TiCr2O6 (P-31m)

TiCr2O6 was modelled from TiMn2O6 (P-31m) by replacing Mn by Cr.

How was it computed?
Structure relaxed by r2SCAN in the program VASP. Also run on that structure: MS2 (VASP) and LDA (Quantum ESPRESSO). Relaxed separately: the machine-learned potential MACE-MPA-0.

Computing times, on virtual CPUs of a shared Intel Xeon server
Method | k-points | One run
r2SCAN (VASP) | 7×7×7 | not given
r2SCAN (GPAW) | 7×7×7 | 4.7 min on 8 CPUs
LDA (Quantum ESPRESSO) | 7×7×7 | not given
MS2 (VASP) | 7×7×7 | not given
HSE06 (VASP) | 4×4×4 | not given
MACE-MPA-0 | n/a | under 1 s on 1 CPU
PBEsol+DMFT (w2dynamics) | 10×12×12 | not given
One run is the wall time to compute the 9-atom cell from scratch, at fixed geometry with those k-points, plus any analysis of its bands, orbitals and charges, which differs between methods. DMFT's k-points and times are for primitive cells, which can have fewer atoms, and one run covers its bands and all the iterations of its loop.

r2SCAN tends to overstate a metal's moments. r2SCAN often misses the gap of magnetic compounds like this one. The density of states is a broadened average over interpolated bands, and can be 20% or more from the value at the Fermi level itself. Bulk TiCr2O6 was computed with parallel spins. At its relaxed geometry under PBEsol, the lower of two antiparallel starts ends about 70 meV per magnetic atom higher, and no other order was tried.

Where are the atoms?
The crystal is trigonal (P-31m). Its primitive cell in POSCAR format:
TiCr2O6
1.0
4.8179 0 0
-2.4089 4.1724 0
0 0 4.326
O Ti Cr
6 1 2
Direct
0.3383 0 0.2418
0.6617 0 0.7582
0 0.3383 0.2418
0 0.6617 0.7582
0.6617 0.6617 0.2418
0.3383 0.3383 0.7582
0 0 0.5
0.3333 0.6667 0
0.6667 0.3333 0

What does the calculation predict?
Property | Method and value
Formation energy (eV/atom) | r2SCAN gives −2.466
Spin moment per atom (μB) | r2SCAN gives 0.44, MS2 gives 0.44, LDA gives 0.44
Volume per atom (Å³) | r2SCAN gives 9.66, MACE-MPA-0 gives 10.20
Bulk modulus (GPa) | MACE-MPA-0 gives 182
Density of states within 0.4 eV of E_F (states/eV per atom) | r2SCAN gives 0.40, MS2 gives 0.36, LDA gives 0.46

It has no band gap in r2SCAN, and the states at the Fermi level are mainly Cr d and O p. Dynamical mean-field theory (PBEsol+DMFT in w2dynamics; U = 5.7 eV and J = 0.7 eV on Cr d; a static U of 8 eV on O p) describes the paramagnet at 600 K. Such results depend on U and J, and some true Mott insulators stay metals. The paramagnet is a metal whose quasiparticles are damped, so its mass enhancement is rough. It has a mass enhancement of 3.8 and unscreened d moments of up to 1.9 μB.

What is known of its stability?
At 0 K, MACE-MPA-0 finds it unstable, with imaginary vibration at the zone centre (down to 167i cm⁻¹).